Relaxed structures: Cd2Zr3O8

A uniaxial stress strained Cd2Zr3O8 along [001]. Positive strain is tensile. Indices refer to the conventional cell of the ordered crystal (C2/m). The atoms and the rest of the lattice relaxed, so that the only stress is the imposed one.

Cd2Zr3O8 (C2/m), -0.8% uniaxial strain along [001], relaxed in r2SCAN:
{"group": "C2/m", "cell": {"a": 10.682, "b": 6.461, "c": 5.491, "beta": 103.99}, "sites": [["Cd", "4i", 0.2074, 0.5, 0.1015], ["O", "4i", 0.0968, 0, 0.3766], ["O", "4i", 0.1014, 0.5, 0.3976], ["O", "8j", 0.1136, 0.2229, 0.8712], ["Zr", "2a", 0, 0, 0], ["Zr", "4h", 0, 0.2587, 0.5]]}

Cd2Zr3O8 (C2/m), -0.8% uniaxial strain along [001], relaxed in PBEsol:
{"group": "C2/m", "cell": {"a": 10.587, "b": 6.432, "c": 5.477, "beta": 103.24}, "sites": [["Cd", "4i", 0.2064, 0.5, 0.0963], ["O", "4i", 0.0967, 0, 0.3735], ["O", "4i", 0.1017, 0.5, 0.3953], ["O", "8j", 0.114, 0.2235, 0.8688], ["Zr", "2a", 0, 0, 0], ["Zr", "4h", 0, 0.258, 0.5]]}

Cd2Zr3O8 (C2/m), -1.6% uniaxial strain along [001], relaxed in r2SCAN:
{"group": "C2/m", "cell": {"a": 10.737, "b": 6.476, "c": 5.447, "beta": 104.66}, "sites": [["Cd", "4i", 0.209, 0.5, 0.1062], ["O", "4i", 0.0973, 0, 0.3809], ["O", "4i", 0.1013, 0.5, 0.3992], ["O", "8j", 0.1137, 0.2225, 0.8747], ["Zr", "2a", 0, 0, 0], ["Zr", "4h", 0, 0.2595, 0.5]]}

Cd2Zr3O8 (C2/m), -1.6% uniaxial strain along [001], relaxed in PBEsol:
{"group": "C2/m", "cell": {"a": 10.635, "b": 6.447, "c": 5.433, "beta": 103.68}, "sites": [["Cd", "4i", 0.2078, 0.5, 0.0994], ["O", "4i", 0.097, 0, 0.3769], ["O", "4i", 0.1014, 0.5, 0.3962], ["O", "8j", 0.1141, 0.2232, 0.8715], ["Zr", "2a", 0, 0, 0], ["Zr", "4h", 0, 0.2587, 0.5]]}

Cd2Zr3O8 (C2/m), -2.4% uniaxial strain along [001], relaxed in r2SCAN:
{"group": "C2/m", "cell": {"a": 10.811, "b": 6.493, "c": 5.406, "beta": 105.94}, "sites": [["Cd", "4i", 0.2114, 0.5, 0.1153], ["O", "4i", 0.0982, 0, 0.3881], ["O", "4i", 0.1013, 0.5, 0.4028], ["O", "8j", 0.1136, 0.2221, 0.8806], ["Zr", "2a", 0, 0, 0], ["Zr", "4h", 0, 0.2607, 0.5]]}

Cd2Zr3O8 (C2/m), -2.4% uniaxial strain along [001], relaxed in PBEsol:
{"group": "C2/m", "cell": {"a": 10.691, "b": 6.464, "c": 5.389, "beta": 104.39}, "sites": [["Cd", "4i", 0.2096, 0.5, 0.1045], ["O", "4i", 0.0975, 0, 0.3814], ["O", "4i", 0.1013, 0.5, 0.3979], ["O", "8j", 0.1142, 0.2228, 0.8754], ["Zr", "2a", 0, 0, 0], ["Zr", "4h", 0, 0.2596, 0.5]]}

Cd2Zr3O8 (C2/m), -2.4% uniaxial strain along [001], other dimensions held, relaxed in r2SCAN:
{"group": "C2/m", "cell": {"a": 10.619, "b": 6.446, "c": 5.402, "beta": 103.22}, "sites": [["Cd", "4i", 0.2088, 0.5, 0.0984], ["O", "4i", 0.0983, 0, 0.3766], ["O", "4i", 0.1027, 0.5, 0.3974], ["O", "8j", 0.1141, 0.2237, 0.871], ["Zr", "2a", 0, 0, 0], ["Zr", "4h", 0, 0.2594, 0.5]]}

Cd2Zr3O8 (C2/m), -2.4% uniaxial strain along [001], other dimensions held, relaxed in PBEsol:
{"group": "C2/m", "cell": {"a": 10.53, "b": 6.416, "c": 5.389, "beta": 102.64}, "sites": [["Cd", "4i", 0.208, 0.5, 0.0942], ["O", "4i", 0.0983, 0, 0.3743], ["O", "4i", 0.1031, 0.5, 0.3959], ["O", "8j", 0.1145, 0.2243, 0.8691], ["Zr", "2a", 0, 0, 0], ["Zr", "4h", 0, 0.2588, 0.5]]}
